Ti2Co2GeSi (Pmn21)

This crystal was modelled from Ti2Ni2GeSi (Pmn21; itself made from TiNiSi by substitution) by replacing Ni by Co.

We optimised the atoms and lattice with plane-wave PBE in VASP, keeping the symmetry. For comparison we relaxed it with the machine-learned potential SevenNet-0.

Computing times, on virtual CPUs of a shared server
Method | k-points | One run
PBE (VASP) | 8×5×4 | 3.2 min on 4 CPUs
revTPSS (VASP) | 8×5×4 | 9.1 min on 4 CPUs
SevenNet-0 | n/a | under 1 s on 1 CPU
One run is the wall time to compute the 12-atom cell from scratch, at fixed geometry with those k-points, plus any analysis of its bands, orbitals and charges, which differs between methods.

The density of states is a broadened average over interpolated bands, and can be 20% or more from the value at the Fermi level itself. The properties listed below are for a state with no moment on Co.

Property | Method and value
Formation energy (eV/atom) | PBE gives −0.710, SevenNet-0 gives −0.781
Volume per atom (Å³) | PBE gives 13.45, SevenNet-0 gives 13.41
Bulk modulus (GPa) | SevenNet-0 gives 175
Density of states within 0.4 eV of E_F (states/eV per atom) | PBE gives 0.80

It has no band gap in PBE, and the states at the Fermi level are mainly Co d and Ti d.

At 0 K, SevenNet-0 finds no imaginary vibration in a supercell of 24 atoms.

data_Ti2Co2GeSi
_symmetry_space_group_name_H-M 'Pmn21'
_symmetry_Int_Tables_number 31
_cell_length_a 3.752
_cell_length_b 6.182
_cell_length_c 6.959
_cell_angle_alpha 90
_cell_angle_beta 90
_cell_angle_gamma 90
loop_
_atom_site_label
_atom_site_fract_x
_atom_site_fract_y
_atom_site_fract_z
Si1 0 0.5187 0.6116
Ti1 0 0.7606 0.1967
Ti2 0 0.2713 0.3038
Co1 0 0.8844 0.5665
Co2 0 0.3997 0.9335
Ge1 0 0.0154 0.8878